V2WPd12 (I4/m)

This crystal was derived from VPt4 (I4/m) by replacing Pt by Pd, then replacing 33.3% of the V by W in an ordered pattern.

VASP relaxed the cell in r2SCAN, with PBE PAW potentials (V_sv, Pd, W_sv), a 500 eV cutoff, Gaussian smearing of 0.1 eV. A copy was also relaxed with PBEsol (VASP), the machine-learned potential PET-OMat-S and BEEF-vdW (VASP).

Computing times, on virtual CPUs of a shared Intel Xeon server
Method | k-points | One run
r2SCAN (VASP) | 6×6×6 | not given
r2SCAN (GPAW) | 6×6×6 | 38 min on 8 CPUs
PBEsol (VASP) | 6×6×6 | not given
BEEF-vdW (VASP) | 6×6×6 | not given
PET-OMat-S | n/a | under 1 s on 1 CPU
One run is the wall time to compute the 15-atom cell from scratch, at fixed geometry with those k-points, plus any analysis of its bands, orbitals and charges, which differs between methods.

BEEF-vdW is a GGA with nonlocal correlation for dispersion forces, fitted with surface chemistry in mind. The density of states is a broadened average over interpolated bands, and can be 20% or more from the value at the Fermi level itself.

The crystal is tetragonal (I4/m). Its primitive cell in POSCAR format:
V2WPd12
1.0
-6.2073 0 0
0 -6.2073 0
-3.1036 3.1036 5.6917
W V Pd
1 2 12
Direct
0 0 0
0.3339 0.6661 0.3322
0.6661 0.3339 0.6678
0.6008 0.7932 0
0.9333 0.461 0.3341
0.2673 0.127 0.6659
0.7327 0.873 0.3341
0.0667 0.539 0.6659
0.3992 0.2068 0
0.7932 0.3992 0
0.127 0.0667 0.3341
0.461 0.7327 0.6659
0.539 0.2673 0.3341
0.873 0.9333 0.6659
0.2068 0.6008 0

At 0 K, PET-OMat-S finds no imaginary vibration in a supercell of 60 atoms.

Property | r2SCAN | PBEsol | PET-OMat-S | BEEF-vdW
Formation energy (eV/atom) | −0.167 | −0.193 | −0.197 | −0.132
Volume per atom (Å³) | 14.62 | 14.26 | 14.89 | 15.22
Bulk modulus (GPa) | n/a | n/a | 184 | n/a
Density of states within 0.4 eV of E_F (states/eV per atom) | 0.84 | 0.92 | n/a | 0.97

It has no band gap in r2SCAN, and the states at the Fermi level are mainly Pd d and V d.